Trigonal Y2Au4In3 from first principles

This crystal was derived from Y2Pd4In3 (P-3m1) by replacing Pd by Ni, then replacing Ni by Au.

PBEsol: plane-wave DFT (VASP), gave the structure
HSE06: hybrid DFT (VASP), at the PBEsol geometry
PET-OMat-S: machine-learned potential, relaxed for itself
HSEsol: hybrid DFT (VASP), at the PBEsol geometry

Computing times, on virtual CPUs of a shared Intel Xeon server
Method | k-points | One run
PBEsol (VASP) | 8×8×4 | not given
r2SCAN (GPAW) | 8×8×4 | 11 min on 8 CPUs
HSE06 (VASP) | 8×8×4 | not given
HSEsol (VASP) | 8×8×4 | not given
PET-OMat-S | n/a | under 1 s on 1 CPU
One run is the wall time to compute the 9-atom cell from scratch, at fixed geometry with those k-points, plus any analysis of its bands, orbitals and charges, which differs between methods. HSE06 (VASP) takes its exact exchange from every second k-point along each axis. HSEsol (VASP) takes its exact exchange from every second k-point along each axis.

HSE06 tends to make a metal's bands too wide and its moments too large, so a GGA is often nearer to measurement. HSEsol tends to make a metal's bands too wide and its moments too large, so a GGA is often nearer to measurement. HSEsol is HSE06's screened hybrid on PBEsol in place of PBE. The density of states is a broadened average over interpolated bands, and can be 20% or more from the value at the Fermi level itself.

The crystal is trigonal (P-3m1). Its primitive cell in fractional coordinates:
a, b, c = 4.833, 4.833, 9.354 Å; α, β, γ = 90°, 90°, 120°
Y 0.3333 0.6667 0.2178
Y 0.6667 0.3333 0.7822
Au 0 0 0.3412
Au 0 0 0.6588
Au 0.3333 0.6667 0.9045
Au 0.6667 0.3333 0.0955
In 0 0 0
In 0.3333 0.6667 0.5828
In 0.6667 0.3333 0.4172

Formation energy (eV/atom): PBEsol gives −0.605, PET-OMat-S gives −0.603
Volume per atom (Å³): PBEsol gives 21.02, PET-OMat-S gives 22.19
Bulk modulus (GPa): PET-OMat-S gives 74
Density of states at E_F (states/eV per atom): PBEsol gives 0.37, HSE06 gives 0.28, HSEsol gives 0.29

It has no band gap in PBEsol. It has none in HSE06 or HSEsol either.

At 0 K, PET-OMat-S finds a vibration that is very soft or unstable.